PbRh2S6 (P-31m)

This crystal was derived from PbRu2O6 (P-31m) by replacing O by S, then replacing Ru by Rh.

The geometry is from r2SCAN (our DFT code, 500 eV cutoff) under symmetry constraints. Values from the hybrid HSE06 (our DFT code), PBEsol (our DFT code) and the machine-learned potential SevenNet-l3i5 follow a separate relaxation.

Computing times, on virtual CPUs of a shared AMD EPYC server
Method | k-points | One run
r2SCAN (our DFT code) | 5×5×7 | 36 s on 1 CPU
r2SCAN (VASP) | 5×5×7 | not given
PBEsol (our DFT code) | 5×5×7 | 25 s on 1 CPU
r2SCAN-L (VASP) | 5×5×7 | not given
r2SCAN (our DFT code, second run) | 5×5×7 | 26 s on 1 CPU
HSE06 (our DFT code) | 5×5×7 | 43 s on 4 CPUs
SevenNet-l3i5 | n/a | under 1 s on 1 CPU
PBEsol+DMFT (w2dynamics) | 8×6×6 | not given
One run is the wall time to compute the 9-atom cell from scratch, at fixed geometry with those k-points, plus any analysis of its bands, orbitals and charges, which differs between methods. DMFT's k-points and times are for primitive cells, which can have fewer atoms, and one run covers its bands and all the iterations of its loop.

A machine-learned potential finds that this structure, once disturbed, distorts and gains at least 79 meV per atom. The formation energy's elemental references include the S8 molecule. HSE06 tends to make a metal's bands too wide and its moments too large, so a GGA is often nearer to measurement. The density of states is a broadened average over interpolated bands, and can be 20% or more from the value at the Fermi level itself.

{"space_group": "P-31m (No. 162)", "abc_angstrom": [6.751, 6.751, 4.423], "angles": [90, 90, 120], "sites": [["S", "6k", 0, 0.4105, 0.2053], ["Rh", "2d", 0.3333, 0.6667, 0.5], ["Pb", "1a", 0, 0, 0]]}

Property | Method and value
Formation energy (eV/atom) | r2SCAN gives −0.288, HSE06 gives −0.251, PBEsol gives −0.299, SevenNet-l3i5 gives −0.211
Volume per atom (Å³) | r2SCAN gives 19.39, HSE06 gives 19.06, PBEsol gives 18.71, SevenNet-l3i5 gives 20.23
Bulk modulus (GPa) | PBEsol gives 90
Density of states at E_F (states/eV per atom) | r2SCAN gives 0.51, HSE06 gives 0.37, PBEsol gives 0.52
Shear modulus (GPa) | PBEsol gives 30
Debye temperature from elasticity (K) | PBEsol gives 284
Highest phonon at Γ (cm⁻¹) | PBEsol gives 338, SevenNet-l3i5 gives 334

It has no band gap in r2SCAN, and the states at the Fermi level are mainly Rh d and S p. It has none in HSE06 either. Dynamical mean-field theory (PBEsol+DMFT in w2dynamics; U = 4.5 eV and J = 0.67 eV on Rh d; a static U of 3 eV on S p) describes the paramagnet at 600 K. Such results depend on U and J, and some true Mott insulators stay metals. The paramagnet is a Fermi liquid. It has a mass enhancement of 1.1 and no large unscreened d moment.

At 0 K, PBEsol finds it unstable, with imaginary vibration at the zone centre (down to 38i cm⁻¹).